Crystal record: VInO2 (R-3m)

This crystal was built from VGaO2 (R-3m) by replacing Ga by In.

How was it computed?
Our DFT code relaxed the cell in r2SCAN, with our DFT code's soft PAW datasets, plane waves to 500 eV, Gaussian smearing of 0.1 eV. A copy was also relaxed with the hybrid HSE06 (our DFT code) and PBEsol (our DFT code).

Computing times, on virtual CPUs of a shared Intel Xeon server
Method | k-points | One run
r2SCAN (our DFT code) | 15×15×15 | 1.7 min on 4 CPUs
PBEsol (our DFT code) | 15×15×15 | 98 s on 2 CPUs
r2SCAN+D3(BJ) (our DFT code) | 15×15×15 | 86 s on 2 CPUs
rMS-RPBEl (VASP) | 15×15×15 | not given
HSE06 (our DFT code) | 12×12×12 | 1.7 min on 12 CPUs
HISS (our DFT code) | 12×12×12 | 2.7 min on 12 CPUs
RPA@r2SCAN (VASP) | n/a | not given
PBEsol+DMFT (w2dynamics) | 16×16×16 | not given
One run is the wall time to compute the 4-atom cell from scratch, at fixed geometry with those k-points, plus any analysis of its bands, orbitals and charges, which differs between methods. The RPA's time for a cell covers about twenty starts of its program, on the primitive cell and several k-meshes, which count as one run. DMFT's k-points and times are for primitive cells, which can have fewer atoms, and one run covers its bands and all the iterations of its loop.

r2SCAN tends to overstate a metal's moments. HSE06 tends to make a metal's bands too wide and its moments too large, so a GGA is often nearer to measurement. The density of states is a broadened average over interpolated bands, and can be 20% or more from the value at the Fermi level itself. Bulk VInO2 was computed with parallel spins. At its relaxed geometry under PBEsol, the lower of two antiparallel starts ends within 15 meV per magnetic atom, so the true order is left open.

What does the calculation predict?
Property | r2SCAN | HSE06 | PBEsol
Formation energy (eV/atom) | −1.987 | −2.004 | −1.756
Spin moment per atom (μB) | 0.46 | 0.50 | 0.42
Volume per atom (Å³) | 12.97 | 12.93 | 12.90
Bulk modulus (GPa) | n/a | n/a | 105
Density of states at E_F (states/eV per atom) | 0.52 | 0.03 | 0.81
Highest phonon at Γ (cm⁻¹) | 502 | 618 | 486

It has no band gap in r2SCAN, and the states at the Fermi level are mainly V d. It has none in HSE06 either. Dynamical mean-field theory (PBEsol+DMFT in w2dynamics; U = 5.8 eV and J = 0.64 eV on V d; a static U of 8 eV on O p) describes the paramagnet at 600 K. Such results depend on U and J, and some true Mott insulators stay metals. The paramagnet is a bad metal, in which d electrons of V scatter too strongly to form quasiparticles, so it has no mass enhancement. It has unscreened d moments of up to 1.9 μB.

What is known of its stability?
At 0 K, r2SCAN finds no imaginary vibration at the zone centre. The RPA's numerical error is about 5 meV per atom in a crystal with a clear gap and 15 in one without (40 in a magnetic metal), or at times three times that, so it doesn't resolve smaller differences. In RPA@r2SCAN (VASP), at the r2SCAN geometry, this crystal's formation energy from the elements is −1.863 eV/atom.

Where are the atoms?
data_VInO2
_symmetry_space_group_name_H-M 'R-3m'
_symmetry_Int_Tables_number 166
_cell_length_a 2.99
_cell_length_b 2.99
_cell_length_c 20.097
_cell_angle_alpha 90
_cell_angle_beta 90
_cell_angle_gamma 120
loop_
_atom_site_label
_atom_site_fract_x
_atom_site_fract_y
_atom_site_fract_z
O1 0 0 0.115
V1 0 0 0.5
In1 0 0 0